Relaxed structures: WMo3Se4Te4

In WMo3Se4Te4, one Te atom in 16 (site 1 of 4) was replaced by S, Br or Bi. All runs used one cell of 48 atoms, in which the atoms and the lattice relaxed.

WMo3Se4Te4 (P3m1), relaxed in rev-vdW-DF2 (VASP):
{"group": "P3m1", "cell": {"a": 3.418, "c": 27.098}, "sites": [["Mo", "1a", 0, 0, 0.6196], ["Mo", "1b", "1/3", "2/3", 0.3702], ["Mo", "1b", "1/3", "2/3", 0.8692], ["Se", "1a", 0, 0, 0.3103], ["Se", "1a", 0, 0, 0.8093], ["Se", "1b", "1/3", "2/3", 0.1951], ["Se", "1b", "1/3", "2/3", 0.5597], ["Te", "1a", 0, 0, 0.4393], ["Te", "1a", 0, 0, 0.9383], ["Te", "1b", "1/3", "2/3", 0.0655], ["Te", "1b", "1/3", "2/3", 0.6888], ["W", "1a", 0, 0, 0.1348]]}

S substituting for Te (site 1 of 4) in WMo3Se4Te4 (P3m1), 1 in 16, relaxed in rev-vdW-DF2 (VASP):
{"group": "P3m1", "cell": {"a": 6.811, "c": 27.089}, "sites": [["Mo", "1a", 0, 0, 0.1313], ["Mo", "1a", 0, 0, 0.6293], ["Mo", "1c", "2/3", "1/3", 0.3792], ["Mo", "3d", 0.0005, 0.5002, 0.1316], ["Mo", "3d", 0.1618, 0.3237, 0.3789], ["Mo", "3d", 0.5001, 0.0001, 0.6293], ["S", "1a", 0, 0, 0.3239], ["Se", "1a", 0, 0, 0.4417], ["Se", "1a", 0, 0, 0.8047], ["Se", "1c", "2/3", "1/3", 0.1914], ["Se", "1c", "2/3", "1/3", 0.6894], ["Se", "3d", 0, 0.5, 0.8047], ["Se", "3d", 0.0016, 0.5008, 0.4385], ["Se", "3d", 0.166, 0.3321, 0.1916], ["Se", "3d", 0.1666, 0.3333, 0.6893], ["Te", "1a", 0, 0, 0.9348], ["Te", "1c", "2/3", "1/3", 0.0623], ["Te", "1c", "2/3", "1/3", 0.5599], ["Te", "3d", 0.0003, 0.5001, 0.3098], ["Te", "3d", 0.1668, 0.3335, 0.56], ["Te", "3d", 0.1668, 0.3337, 0.0621], ["Te", "3d", 0.5, 0, 0.9347], ["W", "1c", "2/3", "1/3", 0.8652], ["W", "3d", 0.1667, 0.3333, 0.8652]]}

Br substituting for Te (site 1 of 4) in WMo3Se4Te4 (P3m1), 1 in 16, relaxed in rev-vdW-DF2 (VASP):
{"group": "P3m1", "cell": {"a": 6.817, "c": 27.09}, "sites": [["Br", "1a", 0, 0, 0.3104], ["Mo", "1a", 0, 0, 0.1314], ["Mo", "1a", 0, 0, 0.6297], ["Mo", "1c", "2/3", "1/3", 0.3802], ["Mo", "3d", 0.1553, 0.3105, 0.3793], ["Mo", "3d", 0.5002, 0.0004, 0.6298], ["Mo", "3d", 0.5003, 0.0006, 0.1315], ["Se", "1a", 0, 0, 0.4442], ["Se", "1a", 0, 0, 0.8049], ["Se", "1c", "2/3", "1/3", 0.1917], ["Se", "1c", "2/3", "1/3", 0.6898], ["Se", "3d", 0, 0.5, 0.8049], ["Se", "3d", 0.0076, 0.5038, 0.4381], ["Se", "3d", 0.1665, 0.333, 0.1915], ["Se", "3d", 0.1666, 0.3333, 0.6897], ["Te", "1a", 0, 0, 0.9349], ["Te", "1c", "2/3", "1/3", 0.0621], ["Te", "1c", "2/3", "1/3", 0.5602], ["Te", "3d", 0, 0.5, 0.9348], ["Te", "3d", 0.0004, 0.5002, 0.3108], ["Te", "3d", 0.1667, 0.3334, 0.0621], ["Te", "3d", 0.1669, 0.3337, 0.5605], ["W", "1c", "2/3", "1/3", 0.8654], ["W", "3d", 0.1666, 0.3332, 0.8653]]}

Bi substituting for Te (site 1 of 4) in WMo3Se4Te4 (P3m1), 1 in 16, relaxed in rev-vdW-DF2 (VASP):
{"group": "P3m1", "cell": {"a": 6.839, "c": 27.031}, "sites": [["Bi", "1a", 0, 0, 0.3048], ["Mo", "1a", 0, 0, 0.1305], ["Mo", "1a", 0, 0, 0.6297], ["Mo", "1c", "2/3", "1/3", 0.3829], ["Mo", "3d", 0.1649, 0.3298, 0.3835], ["Mo", "3d", 0.5, 0, 0.6297], ["Mo", "3d", 0.5001, 0.0003, 0.1304], ["Se", "1a", 0, 0, 0.4428], ["Se", "1a", 0, 0, 0.8036], ["Se", "1c", "2/3", "1/3", 0.1906], ["Se", "1c", "2/3", "1/3", 0.6895], ["Se", "3d", 0.0005, 0.5003, 0.4424], ["Se", "3d", 0.1667, 0.3333, 0.6895], ["Se", "3d", 0.167, 0.334, 0.1905], ["Se", "3d", 0.5, 0, 0.8036], ["Te", "1a", 0, 0, 0.9335], ["Te", "1c", "2/3", "1/3", 0.0611], ["Te", "1c", "2/3", "1/3", 0.5603], ["Te", "3d", 0, 0.5, 0.9335], ["Te", "3d", 0.0002, 0.5001, 0.3138], ["Te", "3d", 0.1666, 0.3331, 0.0612], ["Te", "3d", 0.1667, 0.3334, 0.5603], ["W", "1c", "2/3", "1/3", 0.8639], ["W", "3d", "1/6", "1/3", 0.8639]]}
